Computed properties of Ca2La4PdPt5 (I4/mmm)

Ca2La4PdPt5 was modelled from CaLa2Pd3 (P4/mmm) by replacing 83.3% of the Pd by Pt in an ordered pattern.

We optimised the atoms and lattice with plane-wave r2SCAN, keeping the symmetry. For comparison we relaxed it with the hybrid HSE06, PBEsol and the machine-learned potential PET-OMat-S.

Computing times, on virtual CPUs of a shared Intel Xeon server
Method | k-points | One run
r2SCAN | 6×6×6 | 3.7 min on 2 CPUs
PBEsol | 6×6×6 | 4.4 min on 1 CPU
r2SCAN+SOC | 6×6×6 | 3.7 min on 4 CPUs
HSE06 | 6×6×6 | 2.5 min on 12 CPUs
HISS | 6×6×6 | 3.9 min on 12 CPUs
PET-OMat-S | n/a | 1.1 s on 1 CPU
One run is the wall time to compute the 12-atom cell from scratch, at fixed geometry with those k-points, plus any analysis of its bands, orbitals and charges, which differs between methods.

HSE06 tends to make a metal's bands too wide and its moments too large, so a GGA is often nearer to measurement. The density of states is a broadened average over interpolated bands, and can be 20% or more from the value at the Fermi level itself.

The crystal is tetragonal (I4/mmm). Its primitive cell in fractional coordinates:
a, b, c = 5.101, 5.101, 11.394 Å; α, β, γ = 102.93°, 102.93°, 90°
Ca 0 0 0
Ca 0.5 0.5 0
Pd 0.25 0.75 0.5
Pt 0.75 0.25 0.5
Pt 0.0846 0.5846 0.1691
Pt 0.5825 0.0825 0.1651
Pt 0.4154 0.9154 0.8309
Pt 0.9175 0.4175 0.8349
La 0.1619 0.1619 0.3238
La 0.6619 0.6619 0.3238
La 0.3381 0.3381 0.6762
La 0.8381 0.8381 0.6762

Property | r2SCAN | HSE06 | PBEsol | PET-OMat-S
Formation energy (eV/atom) | −1.049 | −1.066 | −0.912 | −0.990
Volume per atom (Å³) | 23.43 | 23.65 | 22.62 | 23.82
Bulk modulus (GPa) | n/a | n/a | 81 | 70
Density of states within 0.4 eV of E_F (states/eV per atom) | 0.50 | 0.44 | 0.53 | n/a
Shear modulus (GPa) | n/a | n/a | 26 | 23
Debye temperature from elasticity (K) | n/a | n/a | 187 | 175

It has no band gap in r2SCAN. It has none in HSE06 or HISS either.

At 0 K, r2SCAN finds no imaginary vibration at the zone centre. Its r2SCAN energy of mixing from CaLa2Pd3 and CaLa2Pt3 in the P4/mmm structure is −4 meV/atom.